Crystal record: Hg3MgS2Se2 (Cmm2)

Hg3MgS2Se2 was built from Hg3ZnS2Se2 (Cmm2; itself made from Cd3ZnS4 by substitution) by replacing Zn by Mg.

The geometry is from r2SCAN (our DFT code, 500 eV cutoff) under symmetry constraints. Values from the hybrid HSE06 (VASP), PBEsol (our DFT code) and the machine-learned potential PET-OMAD-S follow a separate relaxation.

Computing times, on virtual CPUs of a shared Intel Xeon server
Method | k-points | One run
r2SCAN (our DFT code) | 5×5×5 | 1.8 min on 1 CPU
r2SCAN (VASP) | 5×5×5 | not given
PBEsol (our DFT code) | 5×5×5 | 81 s on 1 CPU
rSCAN (VASP) | 5×5×5 | not given
TASK (VASP) | 5×5×5 | not given
B1WC (VASP) | 3×3×3 | not given
HSE06 (VASP) | 3×3×3 | not given
PET-OMAD-S | n/a | under 1 s on 1 CPU
One run is the wall time to compute the 8-atom cell from scratch, at fixed geometry with those k-points, plus any analysis of its bands, orbitals and charges, which differs between methods. Semilocal runs correct the energies, forces and stresses of B1WC (VASP) and HSE06 (VASP) for a coarse k-mesh, and a single run's time leaves them out.

Spin-orbit coupling is left out of the properties listed below, though the crystal holds Hg. The formation energy's elemental references include the S8 molecule. The HSE06 k-mesh is coarse, which can put its gap about 0.1 eV off.

Property | r2SCAN | HSE06 | PBEsol | PET-OMAD-S
Band gap (eV) | 0.49 | 0.99 | 0.10 | n/a
Formation energy (eV/atom) | −0.558 | −0.554 | −0.468 | −0.463
Volume per atom (Å³) | 26.86 | 26.88 | 26.31 | 26.25
Bulk modulus (GPa) | n/a | n/a | 54 | 53
Harmonic-mean electron mass (m_e) | 0.065 | 0.095 | n/a | n/a
Harmonic-mean hole mass (m_e) | 0.18 | 0.26 | n/a | n/a
Shear modulus (GPa) | n/a | n/a | 15 | 14
Debye temperature from elasticity (K) | n/a | n/a | 167 | 164
Highest TO phonon at Γ (cm⁻¹) | 329 | n/a | 328 | 329

In r2SCAN the gap is direct; the valence edge is mainly Se p and S p.

At 0 K, r2SCAN finds no imaginary vibration at the zone centre.

The crystal is orthorhombic, Cmm2 (No. 35), with a = 8.457 Å, b = 8.485 Å, c = 5.989 Å. Its sites are S 4d (0.245, 0, 0.244); Mg 2a (0, 0, 0.022); Se 4e (0, 0.240, 0.758); Hg 4c (1/4, 1/4, 0.487), 2b (0, 1/2, 0.001). Mg has 2 S at 2.46 and 2 Se at 2.58 Å; Hg has 2 S at 2.57 to 2.60 and 2 Se at 2.64 to 2.67 Å.